Orthorhombic AgAu4PdSn2 from first principles

This crystal was built from AgAu4InSn2 (Pmm2; itself made from Au3In by substitution) by replacing In by Pd.

PBEsol: plane-wave DFT (VASP), gave the structure
PET-MAD-S 1.6: machine-learned potential, relaxed for itself
r2SCAN: meta-GGA DFT (VASP), relaxed for itself

Computing times, on virtual CPUs of a shared Intel Xeon server
Method | k-points | One run
PBEsol (VASP) | 7×6×8 | 3.9 min on 1 CPU
r2SCAN (VASP) | 7×6×8 | 2.3 min on 4 CPUs
PET-MAD-S 1.6 | n/a | under 1 s on 1 CPU
One run is the wall time to compute the 8-atom cell from scratch, at fixed geometry with those k-points, plus any analysis of its bands, orbitals and charges, which differs between methods.

The density of states is a broadened average over interpolated bands, and can be 20% or more from the value at the Fermi level itself.

Property | Method and value
Formation energy (eV/atom) | PBEsol gives −0.125, PET-MAD-S 1.6 gives −0.051, r2SCAN gives −0.070
Volume per atom (Å³) | PBEsol gives 18.00, PET-MAD-S 1.6 gives 18.59, r2SCAN gives 18.65
Bulk modulus (GPa) | PET-MAD-S 1.6 gives 103
Density of states at E_F (states/eV per atom) | PBEsol gives 0.32, r2SCAN gives 0.30

It has no band gap in PBEsol.

At 0 K, PET-MAD-S 1.6 finds a vibration that is very soft or unstable.

The crystal is orthorhombic, Pmm2 (No. 25), with a = 4.512 Å, b = 6.348 Å, c = 5.028 Å. Its sites are Ag 1a (0, 0, 0.680); Pd 1d (1/2, 1/2, 0.316); Sn 2g (0, 0.256, 0.179); Au 1b (0, 1/2, 0.667), 1c (1/2, 0, 0.336), 2h (1/2, 0.255, 0.821).